Relaxed structures: NaZnAsO4

Films of NaZnAsO4 with (100) faces were cut to different thicknesses. Each has the bulk's composition, and bare surfaces. Indices refer to the conventional cell of the ordered crystal (I-4). The in-plane lattice was held at the bulk's, and all atoms relaxed.

NaZnAsO4 (I-4), relaxed in r2SCAN (VASP):
{"group": "I-4", "cell": {"a": 5.076, "c": 7.761}, "sites": [["As", "2b", 0, 0, 0.5], ["Na", "2a", 0, 0, 0], ["O", "8g", 0.171, 0.2223, 0.62], ["Zn", "2d", 0, 0.5, 0.75]]}

The (100) surface of NaZnAsO4 (I-4), 5.1 Å film, relaxed in r2SCAN (VASP):
14
Lattice="5.0766 0 0 0 7.7592 0 0 0 17.8305" pbc="T T F"
Na 2.336 3.809 7.247
O 2.589 1.465 7.589
O 2.747 6.3 7.553
O 5.034 4.042 7.963
O 0.39 7.581 8.197
As 2.079 7.73 8.21
Zn 4.487 5.93 8.296
Zn 3.127 2.051 9.534
O 2.149 3.701 9.633
As 0.46 3.85 9.62
O 2.581 0.162 9.868
O 5.025 5.344 10.242
O 4.867 2.42 10.278
Na 0.202 7.689 10.583

The (100) surface of NaZnAsO4 (I-4), 5.1 Å film, relaxed in PBEsol (Quantum ESPRESSO):
14
Lattice="5.1281 0 0 0 7.6571 0 0 0 17.8305" pbc="T T F"
Na 2.34 3.78 7.244
O 2.806 6.183 7.52
O 2.666 1.47 7.589
O 5.104 3.972 7.946
O 0.403 7.493 8.135
As 2.114 7.619 8.196
Zn 4.549 5.854 8.276
Zn 3.143 2.026 9.554
As 0.45 3.79 9.635
O 2.161 3.665 9.696
O 2.588 0.143 9.884
O 5.026 5.299 10.242
O 4.886 2.355 10.31
Na 0.224 7.608 10.586

The (100) surface of NaZnAsO4 (I-4), 7.7 Å film, relaxed in r2SCAN (VASP):
21
Lattice="5.0766 0 0 0 7.7592 0 0 0 20.3814" pbc="T T F"
O 1.732 1.352 6.607
O 2.962 6.484 6.901
Na 2.38 3.385 7.471
As 2.156 0.086 7.573
Zn 4.401 6.33 8.123
O 0.922 7.166 8.56
O 3.293 0.613 8.786
O 4.211 4.61 8.993
O 1.108 2.766 9.372
Na 0 0.676 10.191
Zn 2.538 1.736 10.191
As 0 3.775 10.191
O 3.969 2.766 11.009
O 0.866 4.61 11.388
O 1.784 0.613 11.596
O 4.155 7.166 11.821
Zn 0.676 6.33 12.259
As 2.921 0.086 12.809
Na 2.697 3.385 12.911
O 2.114 6.484 13.48
O 3.345 1.352 13.775

The (100) surface of NaZnAsO4 (I-4), 7.7 Å film, relaxed in PBEsol (Quantum ESPRESSO):
21
Lattice="5.1281 0 0 0 7.6571 0 0 0 20.3814" pbc="T T F"
O 1.759 1.363 6.555
O 3 6.361 6.851
As 2.176 0.082 7.535
Na 2.397 3.416 7.454
Zn 4.442 6.264 8.068
O 0.931 7.032 8.529
O 3.327 0.593 8.775
O 4.236 4.561 8.978
O 1.122 2.709 9.353
Na 0 0.629 10.191
Zn 2.564 1.709 10.191
As 0 3.73 10.191
O 4.006 2.709 11.028
O 0.892 4.561 11.404
O 1.801 0.593 11.606
O 4.197 7.032 11.852
Zn 0.686 6.264 12.313
As 2.952 0.082 12.846
Na 2.731 3.416 12.928
O 2.128 6.361 13.531
O 3.369 1.363 13.826

The (100) surface of NaZnAsO4 (I-4), 10.2 Å film, relaxed in r2SCAN (VASP):
28
Lattice="5.0766 0 0 0 7.7592 0 0 0 22.9322" pbc="T T F"
O 1.891 1.413 6.743
O 2.869 6.466 6.984
Na 2.439 3.525 7.419
As 2.147 0.097 7.699
Zn 4.387 6.311 8.113
O 0.819 7.266 8.606
O 4.234 4.492 8.761
O 3.265 0.446 8.997
O 1.272 2.881 9.349
As 0.038 3.807 10.044
Zn 2.6 1.787 10.212
Na 5.046 0.287 10.585
O 4.061 2.832 10.967
O 0.746 4.946 11.088
O 1.792 1.066 11.844
O 3.553 6.712 11.965
Na 2.569 4.167 12.347
Zn 5.015 5.666 12.721
As 2.5 7.686 12.888
O 1.266 6.761 13.583
O 4.35 4.326 13.935
O 3.381 0.612 14.171
O 1.719 3.386 14.326
Zn 3.228 2.432 14.82
As 0.391 3.976 15.234
Na 0.099 7.405 15.514
O 4.746 2.587 15.949
O 0.647 5.293 16.189

The (100) surface of NaZnAsO4 (I-4), 10.2 Å film, relaxed in PBEsol (Quantum ESPRESSO):
28
Lattice="5.1281 0 0 0 7.6571 0 0 0 22.9322" pbc="T T F"
O 1.876 1.412 6.661
O 2.909 6.348 6.914
Na 2.443 3.536 7.372
As 2.157 0.093 7.636
Zn 4.417 6.258 8.061
O 0.835 7.131 8.577
O 4.26 4.446 8.74
O 3.307 0.447 8.94
O 1.3 2.845 9.315
As 0.038 3.761 10.033
Zn 2.631 1.756 10.184
Na 5.113 0.242 10.58
O 4.115 2.754 10.968
O 0.75 4.913 11.1
O 1.814 1.084 11.832
O 3.577 6.583 11.965
Na 2.579 4.07 12.352
Zn 5.061 5.584 12.748
As 2.526 7.59 12.899
O 1.264 6.673 13.617
O 4.385 4.275 13.993
O 3.432 0.618 14.192
O 1.729 3.302 14.356
Zn 3.275 2.43 14.871
As 0.407 3.922 15.296
Na 0.121 7.365 15.56
O 4.783 2.52 16.018
O 0.688 5.24 16.272

The (100) surface of NaZnAsO4 (I-4), 12.8 Å film, relaxed in r2SCAN (VASP):
35
Lattice="5.0766 0 0 0 7.7592 0 0 0 25.4831" pbc="T T F"
O 1.834 1.408 6.651
O 2.852 6.444 6.929
Na 2.372 3.569 7.352
As 2.109 0.088 7.6
Zn 4.322 6.348 8.152
O 0.811 7.265 8.553
O 3.25 0.48 8.868
O 4.146 4.608 8.963
O 1.191 2.945 9.248
Zn 2.547 1.847 10.036
As 0.013 3.8 10.124
Na 4.984 0.428 10.458
O 4.053 2.708 10.932
O 0.81 4.716 11.312
O 1.731 1.062 11.641
O 3.704 6.88 11.923
As 2.538 0.044 12.742
Na 2.538 3.346 12.742
Zn 0 5.752 12.742
O 1.373 6.88 13.561
O 3.345 1.062 13.842
O 4.267 4.716 14.171
O 1.024 2.708 14.551
Na 0.092 0.428 15.025
Zn 2.53 1.847 15.448
As 5.064 3.8 15.359
O 3.885 2.945 16.235
O 0.931 4.608 16.52
O 1.827 0.48 16.616
O 4.266 7.265 16.931
Zn 0.754 6.348 17.331
As 2.967 0.088 17.883
Na 2.704 3.569 18.131
O 2.225 6.444 18.554
O 3.242 1.408 18.832

The (100) surface of NaZnAsO4 (I-4), 12.8 Å film, relaxed in PBEsol (Quantum ESPRESSO):
35
Lattice="5.1281 0 0 0 7.6571 0 0 0 25.4831" pbc="T T F"
O 1.841 1.404 6.558
O 2.921 6.332 6.845
Na 2.399 3.578 7.299
As 2.147 0.087 7.531
Zn 4.391 6.281 8.06
O 0.854 7.117 8.506
O 3.314 0.49 8.804
O 4.194 4.554 8.908
O 1.231 2.89 9.203
Zn 2.606 1.826 10.013
As 0.032 3.755 10.088
Na 5.073 0.377 10.432
O 4.115 2.656 10.924
O 0.841 4.692 11.286
O 1.759 1.069 11.618
O 3.745 6.761 11.911
As 2.564 0.037 12.742
Na 2.564 3.339 12.742
Zn 0 5.655 12.742
O 1.383 6.761 13.572
O 3.369 1.069 13.865
O 4.287 4.692 14.197
O 1.013 2.656 14.559
Na 0.055 0.377 15.051
As 5.096 3.755 15.395
Zn 2.522 1.826 15.47
O 3.897 2.89 16.28
O 0.934 4.554 16.575
O 1.814 0.49 16.679
O 4.274 7.117 16.977
Zn 0.737 6.281 17.423
As 2.981 0.087 17.952
Na 2.729 3.578 18.184
O 2.207 6.332 18.638
O 3.287 1.404 18.925
